Relaxed structures: MnCo2

Films of MnCo2 with (0001) faces were cut to different thicknesses. Each has the bulk's composition, and bare surfaces. Indices refer to the conventional cell of the ordered crystal (P-3m1). On the cubic axes of the simpler crystal in which Mn and Co aren't told apart, (0001) is of the type {111}. The in-plane lattice was held at the bulk's, and all atoms relaxed.

The (0001) surface of MnCo2 (P-3m1), 6.0 Å film, relaxed in PBEsol (VASP) (doubtful):
3
Lattice="2.4142 0 0 -1.2071 2.0907 0 0 0 16.9191" pbc="T T F"
Co 1.207 0.697 6.555
Mn 0 0 8.46
Co 0 1.394 10.364

The (0001) surface of MnCo2 (P-3m1), 17.9 Å film, relaxed in PBEsol (VASP) (doubtful):
9
Lattice="2.4142 0 0 -1.2071 2.0907 0 0 0 28.8253" pbc="T T F"
Co 1.207 0.697 6.577
Mn 0 0 8.474
Co 0 1.394 10.433
Co 1.207 0.697 12.459
Mn 0 0 14.413
Co 0 1.394 16.367
Co 1.207 0.697 18.392
Mn 0 0 20.351
Co 0 1.394 22.249
